Relaxed structures: Al2PAs

Hydrostatic pressure was applied to Al2PAs. The atoms and the lattice relaxed at each pressure.

Al2PAs (R3m), at 2 GPa, relaxed in PBE:
{"group": "R3m", "cell": {"a": 3.937, "c": 19.297}, "sites": [["Al", "3a", 0, 0, 0.5026], ["Al", "3a", 0, 0, 0.9974], ["As", "3a", 0, 0, 0.1246], ["P", "3a", 0, 0, 0.6253]]}

Al2PAs (R3m), at 4 GPa, relaxed in PBE:
{"group": "R3m", "cell": {"a": 3.907, "c": 19.15}, "sites": [["Al", "3a", 0, 0, 0.5026], ["Al", "3a", 0, 0, 0.9974], ["As", "3a", 0, 0, 0.1245], ["P", "3a", 0, 0, 0.6254]]}

Al2PAs (R3m), at 8 GPa, relaxed in PBE:
{"group": "R3m", "cell": {"a": 3.855, "c": 18.892}, "sites": [["Al", "3a", 0, 0, 0.5027], ["Al", "3a", 0, 0, 0.9974], ["As", "3a", 0, 0, 0.1244], ["P", "3a", 0, 0, 0.6255]]}
